Relaxed structures: Pb2HfGeN4

A uniaxial stress strained Pb2HfGeN4 along [100]. Positive strain is tensile. Indices refer to the conventional cell of the ordered crystal (Cm). The atoms and the rest of the lattice relaxed, so that the only stress is the imposed one.

Pb2HfGeN4 (Cm), relaxed in PBE (VASP):
{"group": "Cm", "cell": {"a": 9.763, "b": 6.002, "c": 5.463, "beta": 122.95}, "sites": [["Ge", "2a", 0.1193, 0, 0.1132], ["Hf", "2a", 0.3817, 0.5, 0.3774], ["N", "2a", 0.1087, 0, 0.4421], ["N", "2a", 0.4055, 0.5, 0.7715], ["N", "4b", 0.2438, 0.2392, 0.1032], ["Pb", "2a", 0.1376, 0.5, 0.6914], ["Pb", "2a", 0.3596, 0, 0.898]]}

Pb2HfGeN4 (Cm), +1% uniaxial strain along [100], relaxed in PBE (VASP):
{"group": "Cm", "cell": {"a": 9.861, "b": 5.991, "c": 5.457, "beta": 123.11}, "sites": [["Ge", "2a", 0.1193, 0, 0.1133], ["Hf", "2a", 0.3824, 0.5, 0.3774], ["N", "2a", 0.1079, 0, 0.4416], ["N", "2a", 0.4061, 0.5, 0.7718], ["N", "4b", 0.2438, 0.239, 0.1039], ["Pb", "2a", 0.1385, 0.5, 0.6908], ["Pb", "2a", 0.3583, 0, 0.8973]]}

Pb2HfGeN4 (Cm), +2% uniaxial strain along [100], relaxed in PBE (VASP):
{"group": "Cm", "cell": {"a": 9.945, "b": 5.98, "c": 5.454, "beta": 123.18}, "sites": [["Ge", "2a", 0.3806, 0.5, 0.8746], ["Hf", "2a", 0.117, 0, 0.6113], ["N", "2a", 0.0932, 0, 0.9586], ["N", "2a", 0.3928, 0.5, 0.2268], ["N", "4b", 0.2563, 0.2611, 0.6173], ["Pb", "2a", 0.1431, 0.5, 0.1829], ["Pb", "2a", 0.3606, 0, 0.4112]]}

Pb2HfGeN4 (Cm), +3% uniaxial strain along [100], relaxed in PBE (VASP):
{"group": "Cm", "cell": {"a": 9.952, "b": 5.969, "c": 5.452, "beta": 122.57}, "sites": [["Ge", "2a", 0.3805, 0.5, 0.8746], ["Hf", "2a", 0.1164, 0, 0.6101], ["N", "2a", 0.0925, 0, 0.9573], ["N", "2a", 0.3936, 0.5, 0.2277], ["N", "4b", 0.2565, 0.2612, 0.6182], ["Pb", "2a", 0.1444, 0.5, 0.1853], ["Pb", "2a", 0.3597, 0, 0.4085]]}

Pb2HfGeN4 (Cm), +3% uniaxial strain along [100], other dimensions held, relaxed in PBE (VASP):
{"group": "Cm", "cell": {"a": 9.978, "b": 6.002, "c": 5.512, "beta": 123.04}, "sites": [["Ge", "2a", 0.3806, 0.5, 0.8746], ["Hf", "2a", 0.1167, 0, 0.611], ["N", "2a", 0.0921, 0, 0.9545], ["N", "2a", 0.3947, 0.5, 0.2262], ["N", "4b", 0.2561, 0.2613, 0.6184], ["Pb", "2a", 0.1454, 0.5, 0.1877], ["Pb", "2a", 0.3584, 0, 0.4092]]}
